Relaxed structures: CaLaY2Te4

The Y and La atoms of CaLaY2Te4 were arranged in different patterns on the sites that they share. All patterns used one cell of 16 atoms with 6 of these sites, and the atoms and the lattice relaxed.

CaLaY2Te4 (P2/m), relaxed in TM (VASP):
{"group": "P2/m", "cell": {"a": 7.643, "b": 4.385, "c": 7.659, "beta": 109.22}, "sites": [["Ca", "1a", 0, 0, 0], ["La", "1f", 0, 0.5, 0.5], ["Te", "2m", 0.262, 0, 0.76], ["Te", "2n", 0.2581, 0.5, 0.2471], ["Y", "1e", 0.5, 0.5, 0], ["Y", "1g", 0.5, 0, 0.5]]}

CaLaY2Te4 (Cmmm), relaxed in r2SCAN (our DFT code):
{"group": "Cmmm", "cell": {"a": 8.93, "b": 12.567, "c": 4.428}, "sites": [["Ca", "2a", 0, 0, 0], ["La", "2b", 0, 0.5, 0], ["Te", "4h", 0.2405, 0, 0.5], ["Te", "4i", 0, 0.2452, 0], ["Y", "4f", 0.25, 0.25, 0.5]]}

CaLaY2Te4 (Cmmm), relaxed in PBEsol (our DFT code):
{"group": "Cmmm", "cell": {"a": 8.799, "b": 12.38, "c": 4.362}, "sites": [["Ca", "2a", 0, 0, 0], ["La", "2b", 0, 0.5, 0], ["Te", "4h", 0.2404, 0, 0.5], ["Te", "4i", 0, 0.2451, 0], ["Y", "4f", 0.25, 0.25, 0.5]]}

CaLaY2Te4 (Cmmm), relaxed in TM (VASP):
{"group": "Cmmm", "cell": {"a": 8.863, "b": 12.447, "c": 4.378}, "sites": [["Ca", "2a", 0, 0, 0], ["La", "2b", 0, 0.5, 0], ["Te", "4h", 0.2401, 0, 0.5], ["Te", "4i", 0, 0.2449, 0], ["Y", "4f", 0.25, 0.25, 0.5]]}

CaLaY2Te4 (Imma), Imma order with 62% unlike pairs, relaxed in PBEsol (our DFT code):
{"group": "Imma", "cell": {"a": 8.753, "b": 12.426, "c": 8.808}, "sites": [["Ca", "4d", 0.25, 0.25, 0.75], ["La", "4a", 0, 0, 0], ["Te", "4e", 0, 0.25, 0.0029], ["Te", "4e", 0, 0.25, 0.4974], ["Te", "8g", 0.25, 0.0012, 0.25], ["Y", "4b", 0, 0, 0.5], ["Y", "4c", 0.25, 0.25, 0.25]]}

CaLaY2Te4 (Imma), Imma order with 62% unlike pairs, relaxed in TM (VASP):
{"group": "Imma", "cell": {"a": 8.799, "b": 12.491, "c": 8.854}, "sites": [["Ca", "4d", 0.25, 0.25, 0.75], ["La", "4a", 0, 0, 0], ["Te", "4e", 0, 0.25, 0.0027], ["Te", "4e", 0, 0.25, 0.4974], ["Te", "8g", 0.25, 0.0011, 0.25], ["Y", "4b", 0, 0, 0.5], ["Y", "4c", 0.25, 0.25, 0.25]]}

CaLaY2Te4 (Imma), Imma order with 46% unlike pairs, relaxed in r2SCAN (our DFT code):
{"group": "Imma", "cell": {"a": 8.891, "b": 8.906, "c": 12.59}, "sites": [["Ca", "4d", 0.25, 0.25, 0.75], ["La", "4b", 0, 0, 0.5], ["Te", "8h", 0, 0.0028, 0.2445], ["Te", "8i", 0.239, 0.25, 0.0012], ["Y", "4a", 0, 0, 0], ["Y", "4c", 0.25, 0.25, 0.25]]}

CaLaY2Te4 (Imma), Imma order with 46% unlike pairs, relaxed in PBEsol (our DFT code):
{"group": "Imma", "cell": {"a": 8.752, "b": 8.785, "c": 12.406}, "sites": [["Ca", "4d", 0.25, 0.25, 0.75], ["La", "4a", 0, 0, 0], ["Te", "8h", 0, 0.0026, 0.2553], ["Te", "8i", 0.2394, 0.25, 0.4989], ["Y", "4b", 0, 0, 0.5], ["Y", "4c", 0.25, 0.25, 0.25]]}

CaLaY2Te4 (Imma), Imma order with 46% unlike pairs, relaxed in TM (VASP):
{"group": "Imma", "cell": {"a": 8.803, "b": 8.83, "c": 12.474}, "sites": [["Ca", "4d", 0.25, 0.25, 0.75], ["La", "4a", 0, 0, 0], ["Te", "8h", 0, 0.0025, 0.2555], ["Te", "8i", 0.239, 0.25, 0.499], ["Y", "4b", 0, 0, 0.5], ["Y", "4c", 0.25, 0.25, 0.25]]}
